Na7VO6 (R3)

The starting structure is that of Li7SbO6 (R3), with Sb replaced by V, and Li replaced by Na.

VASP relaxed the atoms and the lattice in PBE+U, with PBE PAW potentials (O, Na_pv, V_pv), a 520 eV cutoff, Gaussian smearing of 0.05 eV, U = 3.25 eV on V d and 4×4×4 k-points along the computed cell's own vectors. r2SCAN was run once at that geometry, with no U, from the same starting spins. The spins are collinear and spin–orbit coupling is left out, so no moment has an orbital part. An atom's moment is the part within a sphere round it, so the atoms' moments needn't add up to the cell's.

Computing times, on virtual CPUs of a shared server
Method | k-points | Work | Runs | Total CPU time
PBE+U (VASP) | 4×4×4 | 1 cell of 14 atoms, relaxed | 6 | 5.8 h
r2SCAN (VASP) | 4×4×4 | 1 cell of 14 atoms, fixed geometry | 1 | 14 min
A total includes any relaxation, mostly from another method's geometry, and further runs for band edges, spin states, other properties or references, whose cells and meshes can differ.

A machine-learned potential finds that the relaxed structure, once disturbed, distorts and gains about 88 meV per atom or more. The PBE+U formation energy is against the pure elements, each relaxed by the same method but with no U on V. It includes the fitted corrections of Wang et al. (2021) that the Materials Project uses: −0.687 eV for each O and −1.700 eV for each V. In a test on known compounds, such values lay typically 0.05 eV per atom from measured enthalpies, and over 0.18 in one case of ten. It doesn't show whether the crystal is stable against other compounds.

The crystal is trigonal, R3 (No. 146, hexagonal axes), with a = 6.437 Å, c = 15.131 Å. These and the sites are of the conventional cell, and the computed one has 14 atoms.

Element | Site | Position | Spin moment in PBE+U (μB) | Spin moment in r2SCAN (μB)
O | 9b | 0.2479, 0.2514, 0.0728 | 0.00 | 0.00
O | 9b | 0.4235, 0.0512, 0.2618 | 0.00 | 0.00
Na | 3a | 0, 0, 0.6483 | 0.00 | 0.00
Na | 9b | 0.0035, 0.3992, 0.1050 | 0.00 | 0.00
Na | 9b | 0.2546, 0.2691, 0.2326 | 0.00 | 0.00
V | 3a | 0, 0, 0.0052 | 0.00 | 0.00

Net spin moment of the 14-atom cell: PBE+U gives 0.00 μB, r2SCAN gives 0.00 μB
Formation energy: PBE+U gives −1.744 eV/atom
Volume: PBE+U gives 12.93 Å³ per atom

In PBE+U the state given has no atom with a moment of 0.1 μB or more, and a gap at the computed k-points. Its spins started with sizes of 3 μB on V. The crystal was first relaxed from a start with parallel spins, and two other patterns of signs were then tried at that geometry. Both ended with much the same moments as the first. An order that wasn't tried may lie lower. The relaxation kept the symmetry of the atoms and their starting spins. Any distortions of under 0.02 Å were then averaged out.